Monoclinic Zr2TaC2 from first principles

The starting structure is a calculated one from the Alexandria database (agm005963781).

The DFT code relaxed the cell in r2SCAN, with the DFT code's soft PAW datasets, plane waves to 500 eV, Gaussian smearing of 0.1 eV. A copy was also relaxed with the hybrid HSE06 and PBEsol.

Computing times, on virtual CPUs of a shared AMD EPYC server
Method | k-points | One run
r2SCAN | 6×6×6 | 63 s on 1 CPU
PBEsol | 6×6×6 | 52 s on 1 CPU
r2SCAN+D3(BJ)-ATM | 6×6×6 | 87 s on 1 CPU
HSE06 | 6×6×6 | 66 s on 4 CPUs
One run is the wall time to compute the 10-atom cell from scratch, at fixed geometry with those k-points, plus any analysis of its bands, orbitals and charges, which differs between methods.

The formation energy's elemental references include diamond-cubic C. HSE06 tends to make a metal's bands too wide and its moments too large, so a GGA is often nearer to measurement. The density of states is a broadened average over interpolated bands, and can be 20% or more from the value at the Fermi level itself.

The crystal is monoclinic (C2/c). Its primitive cell in fractional coordinates:
a, b, c = 5.709, 5.709, 5.58 Å; α, β, γ = 98.6°, 98.6°, 121.39°
C 0.819 0.6564 0.0005
C 0.181 0.3436 0.9995
C 0.3436 0.181 0.4995
C 0.6564 0.819 0.5005
Zr 0.9236 0.0764 0.25
Zr 0.0764 0.9236 0.75
Zr 0.2458 0.7542 0.25
Zr 0.7542 0.2458 0.75
Ta 0.5594 0.4406 0.25
Ta 0.4406 0.5594 0.75

Formation energy (eV/atom): r2SCAN gives −0.863, HSE06 gives −0.866, PBEsol gives −0.781
Volume per atom (Å³): r2SCAN gives 14.79, HSE06 gives 14.63, PBEsol gives 14.43
Bulk modulus (GPa): r2SCAN gives 190, HSE06 gives 197, PBEsol gives 193
Density of states at E_F (states/eV per atom): r2SCAN gives 0.35, HSE06 gives 0.28, PBEsol gives 0.40
Shear modulus (GPa): r2SCAN gives 131, HSE06 gives 141, PBEsol gives 130
Debye temperature from elasticity (K): r2SCAN gives 520, HSE06 gives 538, PBEsol gives 517

It has no band gap in r2SCAN, and the states at the Fermi level are mainly Zr d and Ta d. It has none in HSE06 either.

At 0 K, PBEsol finds no imaginary vibration at the zone centre.